Crystal record: Pt2PTe3 (P-3m1)

This crystal was derived from Pd2BiTe3 (P-3m1) by replacing Bi by As, then replacing As by P, then replacing Pd by Pt.

How was it computed?
The geometry is from r2SCAN (our DFT code, 500 eV cutoff) under symmetry constraints. Single-point runs followed with the hybrid HSE06 (our DFT code). Values from PBEsol (our DFT code) and the machine-learned potential MACE-MPA-0 follow a separate relaxation.

Computing times, on virtual CPUs of a shared AMD EPYC server
Method | k-points | One run
r2SCAN (our DFT code) | 5×5×6 | 78 s on 1 CPU
r2SCAN (VASP) | 5×5×6 | not given
PBEsol (our DFT code) | 5×5×6 | 42 s on 1 CPU
r2SCAN-L (VASP) | 5×5×6 | not given
r2SCAN+D3(BJ)-ATM (our DFT code) | 5×5×6 | 41 s on 1 CPU
HSE06 (our DFT code) | 5×5×6 | 52 s on 8 CPUs
HSE12 (our DFT code) | 5×5×6 | 56 s on 8 CPUs
MACE-MPA-0 | n/a | under 1 s on 1 CPU
One run is the wall time to compute the 12-atom cell from scratch, at fixed geometry with those k-points, plus any analysis of its bands, orbitals and charges, which differs between methods.

The formation energy's elemental references include orthorhombic P. HSE06 tends to make a metal's bands too wide and its moments too large, so a GGA is often nearer to measurement. The density of states is a broadened average over interpolated bands, and can be 20% or more from the value at the Fermi level itself.

Where are the atoms?
data_Pt2PTe3
_symmetry_space_group_name_H-M 'P-3m1'
_symmetry_Int_Tables_number 164
_cell_length_a 7.915
_cell_length_b 7.915
_cell_length_c 5.24
_cell_angle_alpha 90
_cell_angle_beta 90
_cell_angle_gamma 120
loop_
_atom_site_label
_atom_site_fract_x
_atom_site_fract_y
_atom_site_fract_z
Pt1 0 0 0
Pt2 0 0.5 0
Te1 0.3372 0.1686 0.2658
P1 0.3333 0.6667 0.1862

What does the calculation predict?
Formation energy (eV/atom): r2SCAN gives −0.329, PBEsol gives −0.325, MACE-MPA-0 gives −0.320
Volume per atom (Å³): r2SCAN gives 23.69, PBEsol gives 22.46, MACE-MPA-0 gives 25.38
Bulk modulus (GPa): MACE-MPA-0 gives 24
Density of states within 0.4 eV of E_F (states/eV per atom): r2SCAN gives 0.31, HSE06 gives 0.25, PBEsol gives 0.32

It has no band gap in r2SCAN, and the states at the Fermi level are mainly Te p and P p. It has none in HSE06 or HSE12 either.

What is known of its stability?
At 0 K, MACE-MPA-0 finds no imaginary vibration in a supercell of 24 atoms.